HfCo2Ni2In3 (P-4m2)

This crystal was built from HfCo4Ga3 (P4/mmm) by replacing 50% of the Co by Ni in an ordered pattern, then replacing Ga by In.

The geometry is from r2SCAN (VASP, 450 eV cutoff) under symmetry constraints. Values from PBEsol (VASP) and the machine-learned potential MACE-MPA-0 follow a separate relaxation.

Computing times, on virtual CPUs of a shared AMD EPYC server
Method | k-points | One run
r2SCAN (VASP) | 8×8×6 | not given
r2SCAN (GPAW) | 8×8×6 | 16 min on 8 CPUs
PBEsol (VASP) | 8×8×6 | not given
TASK (VASP) | 8×8×6 | not given
MACE-MPA-0 | n/a | under 1 s on 1 CPU
One run is the wall time to compute the 8-atom cell from scratch, at fixed geometry with those k-points, plus any analysis of its bands, orbitals and charges, which differs between methods.

r2SCAN tends to overstate a metal's moments. The density of states is a broadened average over interpolated bands, and can be 20% or more from the value at the Fermi level itself. The spins were started parallel, and another order may lie lower.

The crystal is tetragonal (P-4m2). Its primitive cell in fractional coordinates:
a, b, c = 4.424, 4.424, 6.287 Å; α, β, γ = 90°, 90°, 90°
Ni 0.5 0 0.2415
Ni 0 0.5 0.7585
Co 0.5 0 0.7523
Co 0 0.5 0.2477
In 0 0 0.5
In 0.5 0.5 0
In 0.5 0.5 0.5
Hf 0 0 0

Formation energy (eV/atom): r2SCAN gives −0.187, PBEsol gives −0.182, MACE-MPA-0 gives −0.148
Spin moment per atom (μB): r2SCAN gives 0.40, PBEsol gives 0.12
Volume per atom (Å³): r2SCAN gives 15.38, PBEsol gives 14.77, MACE-MPA-0 gives 15.41
Bulk modulus (GPa): MACE-MPA-0 gives 133
Density of states at E_F (states/eV per atom): r2SCAN gives 0.21, PBEsol gives 0.81

It has no band gap in r2SCAN.

At 0 K, MACE-MPA-0 finds no imaginary vibration in a supercell of 64 atoms.